Relaxed structures: Co2Al3

Films of Co2Al3 with (10-11) faces were cut to different thicknesses. Each has the bulk's composition, and bare surfaces. The in-plane lattice was held at the bulk's, and all atoms relaxed.

Co2Al3 (R-3m), spin-polarized, relaxed in r2SCAN:
{"group": "R-3m", "cell": {"a": 2.724, "c": 30.034}, "sites": [["Al", "3a", 0, 0, 0], ["Al", "6c", 0, 0, 0.2063], ["Co", "6c", 0, 0, 0.398]]}

The (10-11) surface of Co2Al3 (R-3m), 4.7 Å film, spin-polarized, relaxed in r2SCAN:
10
Lattice="2.7241 0 0 -1.362 10.0423 0 0 0 17.2221" pbc="T T F"
Co 1.362 8.515 6.658
Al 1.362 6.032 7.231
Al 1.362 0.396 7.484
Al 0 3.702 7.48
Co 0 7.673 8.348
Co 0 1.803 8.874
Al 0 5.774 9.742
Al 1.362 9.081 9.738
Al 1.362 3.445 9.992
Co 1.362 0.961 10.564

The (10-11) surface of Co2Al3 (R-3m), 4.7 Å film, spin-polarized, relaxed in PBEsol:
10
Lattice="2.7232 0 0 -1.3616 9.9491 0 0 0 17.2221" pbc="T T F"
Co 1.362 8.486 6.718
Al 1.362 6.011 7.213
Al 1.362 0.381 7.449
Al 0 3.687 7.481
Co 0 7.614 8.398
Co 0 1.775 8.824
Al 0 5.701 9.741
Al 1.362 9.007 9.773
Al 1.362 3.378 10.009
Co 1.362 0.903 10.504

The (10-11) surface of Co2Al3 (R-3m), 7.1 Å film, spin-polarized, relaxed in r2SCAN:
15
Lattice="2.7241 0 0 -1.362 10.0423 0 0 0 19.5742" pbc="T T F"
Al 0 3.55 6.847
Co 1.362 8.348 7.108
Al 1.362 0.372 7.319
Al 1.362 5.961 7.809
Co 0 1.821 8.636
Co 0 7.787 8.908
Al 1.362 3.629 9.262
Al 1.362 9.665 9.787
Al 0 5.659 10.312
Co 1.362 1.501 10.666
Co 1.362 7.467 10.938
Al 0 3.327 11.766
Al 0 8.916 12.255
Co 0 0.94 12.467
Al 1.362 5.738 12.727

The (10-11) surface of Co2Al3 (R-3m), 7.1 Å film, spin-polarized, relaxed in PBEsol:
15
Lattice="2.7232 0 0 -1.3616 9.9491 0 0 0 19.5742" pbc="T T F"
Al 0 3.625 6.793
Al 1.362 0.438 7.131
Co 1.362 8.455 7.356
Al 1.362 6.017 7.789
Co 0 1.844 8.443
Co 0 7.665 9.061
Al 1.362 3.589 9.253
Al 1.362 9.575 9.787
Al 0 5.613 10.321
Co 1.362 1.537 10.513
Co 1.362 7.358 11.131
Al 0 3.185 11.785
Co 0 0.747 12.218
Al 0 8.764 12.444
Al 1.362 5.577 12.781

The (10-11) surface of Co2Al3 (R-3m), 9.4 Å film, spin-polarized, relaxed in r2SCAN:
20
Lattice="2.7241 0 0 -1.362 10.0423 0 0 0 21.9262" pbc="T T F"
Al 0 3.583 6.95
Co 1.362 8.712 7.115
Al 1.362 0.776 7.344
Al 1.362 6.125 7.76
Co 0 7.827 8.837
Co 0 1.997 8.927
Al 1.362 3.834 9.341
Al 1.362 9.697 9.63
Al 0 5.936 10.281
Co 1.362 1.366 10.849
Co 1.362 7.734 11.077
Al 0 3.164 11.645
Al 0 9.445 12.296
Al 1.362 5.266 12.585
Co 0 7.103 12.999
Co 0 1.272 13.089
Al 1.362 2.975 14.166
Al 1.362 8.323 14.582
Co 1.362 0.388 14.811
Al 0 5.516 14.976

The (10-11) surface of Co2Al3 (R-3m), 9.4 Å film, spin-polarized, relaxed in PBEsol:
20
Lattice="2.7232 0 0 -1.3616 9.9491 0 0 0 21.9262" pbc="T T F"
Al 0 3.607 6.865
Al 1.362 0.618 7.212
Co 1.362 8.611 7.271
Al 1.362 6.061 7.747
Co 0 1.901 8.698
Co 0 7.713 8.913
Al 1.362 3.708 9.297
Al 1.362 9.561 9.71
Al 0 5.836 10.294
Co 1.362 1.44 10.672
Co 1.362 7.575 11.254
Al 0 3.179 11.632
Al 0 9.403 12.217
Al 1.362 5.307 12.629
Co 0 1.302 13.013
Co 0 7.114 13.228
Al 1.362 2.954 14.179
Co 1.362 0.404 14.656
Al 1.362 8.397 14.714
Al 0 5.408 15.061
